Relaxed structures: AgZnIn2

In AgZnIn2, every Ag atom was replaced by Li or Mg. Each began in the structure of AgZnIn2, and the atoms and the lattice relaxed within its symmetry.

AgZnIn2 (R-3m), unstable to distortion according to a learned potential, relaxed in r2SCAN+D4:
{"group": "R-3m", "cell": {"a": 3.263, "c": 26.416}, "sites": [["Ag", "3a", 0, 0, 0], ["In", "6c", 0, 0, 0.249], ["Zn", "3b", 0, 0, 0.5]]}

LiZnIn2 (R-3m), relaxed in PBEsol:
{"group": "R-3m", "cell": {"a": 3.209, "c": 27.257}, "sites": [["In", "6c", 0, 0, 0.2488], ["Li", "3a", 0, 0, 0], ["Zn", "3b", 0, 0, 0.5]]}

LiZnIn2 (R-3m), relaxed in r2SCAN+D4:
{"group": "R-3m", "cell": {"a": 3.222, "c": 27.336}, "sites": [["In", "6c", 0, 0, 0.2487], ["Li", "3a", 0, 0, 0], ["Zn", "3b", 0, 0, 0.5]]}

LiZnIn2 (R-3m), relaxed in HSE06:
{"group": "R-3m", "cell": {"a": 3.26, "c": 27.623}, "sites": [["In", "6c", 0, 0, 0.2486], ["Li", "3a", 0, 0, 0], ["Zn", "3b", 0, 0, 0.5]]}

MgZnIn2 (R-3m), relaxed in PBEsol:
{"group": "R-3m", "cell": {"a": 3.339, "c": 26.752}, "sites": [["In", "6c", 0, 0, 0.2445], ["Mg", "3a", 0, 0, 0], ["Zn", "3b", 0, 0, 0.5]]}

MgZnIn2 (R-3m), relaxed in HSE06:
{"group": "R-3m", "cell": {"a": 3.38, "c": 27.037}, "sites": [["In", "6c", 0, 0, 0.2456], ["Mg", "3a", 0, 0, 0], ["Zn", "3b", 0, 0, 0.5]]}

MgZnIn2 (R-3m), held on the lattice of AgZnIn2, relaxed in r2SCAN:
{"group": "R-3m", "cell": {"a": 3.288, "c": 26.444}, "sites": [["In", "6c", 0, 0, 0.245], ["Mg", "3a", 0, 0, 0], ["Zn", "3b", 0, 0, 0.5]]}

MgZnIn2 (R-3m), held on the lattice of AgZnIn2, relaxed in PBEsol:
{"group": "R-3m", "cell": {"a": 3.248, "c": 26.308}, "sites": [["In", "6c", 0, 0, 0.2451], ["Mg", "3a", 0, 0, 0], ["Zn", "3b", 0, 0, 0.5]]}

MgZnIn2 (R-3m), held on the lattice of AgZnIn2, relaxed in HSE06:
{"group": "R-3m", "cell": {"a": 3.271, "c": 27.117}, "sites": [["In", "6c", 0, 0, 0.2461], ["Mg", "3a", 0, 0, 0], ["Zn", "3b", 0, 0, 0.5]]}
